Relaxed structures: In2GaAs2Sb

One point defect at a time was put into In2GaAs2Sb: In vacancy (next to 4 As); Sb vacancy. The perfect cell has 24 atoms. Its lattice was held, and the atoms relaxed.

A neutral In vacancy (next to 4 As) in In2GaAs2Sb (P3m1), 24-atom cell, relaxed in PBE (VASP):
{"group": "P3m1", "cell": {"a": 8.766, "c": 10.8}, "sites": [["As", "1a", 0, 0, 0.1017], ["As", "1c", "2/3", "1/3", 0.4081], ["As", "3d", 0.1487, 0.2974, 0.3955], ["As", "3d", 0.5002, 0.0003, 0.0831], ["Ga", "1b", "1/3", "2/3", 0.0154], ["Ga", "3d", 0.3257, 0.1628, 0.0222], ["In", "1c", "2/3", "1/3", 0.6546], ["In", "3d", 0.0137, 0.5068, 0.3379], ["In", "3d", 0.1664, 0.3329, 0.6382], ["Sb", "1b", "1/3", "2/3", 0.7603], ["Sb", "3d", 0.3263, 0.1632, 0.7672]]}

A neutral Sb vacancy in In2GaAs2Sb (P3m1), 24-atom cell, relaxed in PBE (VASP):
{"group": "P3m1", "cell": {"a": 8.766, "c": 10.8}, "sites": [["As", "1b", "1/3", "2/3", 0.4127], ["As", "1c", "2/3", "1/3", 0.0837], ["As", "3d", 0.1685, 0.337, 0.0728], ["As", "3d", 0.3283, 0.1641, 0.4136], ["Ga", "1a", 0, 0, 0.0499], ["Ga", "3d", 0.5045, 0.009, 0.001], ["In", "1b", "1/3", "2/3", 0.6671], ["In", "1c", "2/3", "1/3", 0.3386], ["In", "3d", 0.1668, 0.3337, 0.3256], ["In", "3d", 0.2678, 0.1339, 0.6636], ["Sb", "3d", 0.5078, 0.0156, 0.7515]]}
